Relaxed structures: MgLa2Ni2

One point defect at a time was put into MgLa2Ni2: Ni vacancy; La vacancy. The perfect cell has 30 atoms. Its lattice was held, and the atoms relaxed.

MgLa2Ni2 (P4/mbm), relaxed in PBEsol (VASP):
{"group": "P4/mbm", "cell": {"a": 7.49, "c": 3.862}, "sites": [["La", "4h", 0.1711, 0.6711, 0.5], ["Mg", "2a", 0, 0, 0], ["Ni", "4g", 0.1219, 0.3781, 0]]}

A neutral Ni vacancy in MgLa2Ni2 (P4/mbm), 30-atom cell, relaxed in PBEsol (VASP):
{"group": "Amm2", "cell": {"a": 11.586, "b": 10.592, "c": 10.592}, "sites": [["La", "2b", 0.5, 0, 0.3281], ["La", "2b", 0.5, 0, 0.6693], ["La", "4c", 0.1673, 0, 0.6715], ["La", "4c", 0.1691, 0, 0.3336], ["La", "4e", 0.5, 0.1714, 0.9991], ["La", "8f", 0.1677, 0.1709, 0.9995], ["Mg", "4d", 0, 0.243, 0.7551], ["Mg", "8f", 0.3328, 0.2499, 0.25], ["Ni", "2a", 0, 0, 0.8748], ["Ni", "4c", 0.33, 0, 0.1211], ["Ni", "4c", 0.334, 0, 0.8779], ["Ni", "4d", 0, 0.1251, 0.4988], ["Ni", "8f", 0.3316, 0.1234, 0.4985]]}

A neutral La vacancy in MgLa2Ni2 (P4/mbm), 30-atom cell, relaxed in PBEsol (VASP):
{"group": "Amm2", "cell": {"a": 11.586, "b": 10.592, "c": 10.592}, "sites": [["La", "2a", 0, 0, 0.6513], ["La", "4c", 0.3276, 0, 0.6754], ["La", "4c", 0.3334, 0, 0.3293], ["La", "4d", 0, 0.1681, 0.9989], ["La", "8f", 0.3313, 0.172, 0.0006], ["Mg", "4e", 0.5, 0.2493, 0.7503], ["Mg", "8f", 0.1558, 0.2378, 0.2528], ["Ni", "2b", 0.5, 0, 0.1213], ["Ni", "2b", 0.5, 0, 0.8788], ["Ni", "4c", 0.1582, 0, 0.8756], ["Ni", "4c", 0.1693, 0, 0.1179], ["Ni", "4e", 0.5, 0.1202, 0.5036], ["Ni", "8f", 0.1729, 0.1229, 0.5011]]}
